Relaxed structures: CoAg3Cu2

In CoAg3Cu2 at 1.5 GPa, every Ag atom was replaced by Al or In. Each began in the structure of CoAg3Cu2, and the atoms and the lattice relaxed at 1.5 GPa within its symmetry.

CoAl3Cu2 (P4mm), at 1.5 GPa, relaxed in PBE (VASP):
{"group": "P4mm", "cell": {"a": 2.754, "c": 10.648}, "sites": [["Al", "1a", 0, 0, 0.3387], ["Al", "1b", 0.5, 0.5, 0.1341], ["Al", "1b", 0.5, 0.5, 0.5459], ["Co", "1a", 0, 0, 0.6811], ["Cu", "1a", 0, 0, 0.9751], ["Cu", "1b", 0.5, 0.5, 0.8251]]}

CoIn3Cu2 (P4mm), at 1.5 GPa, spin-polarized, relaxed in PBE (VASP):
{"group": "P4mm", "cell": {"a": 3.081, "c": 11.311}, "sites": [["Co", "1a", 0, 0, 0.7156], ["Cu", "1a", 0, 0, 0.9409], ["Cu", "1b", 0.5, 0.5, 0.8297], ["In", "1a", 0, 0, 0.3368], ["In", "1b", 0.5, 0.5, 0.0998], ["In", "1b", 0.5, 0.5, 0.5773]]}
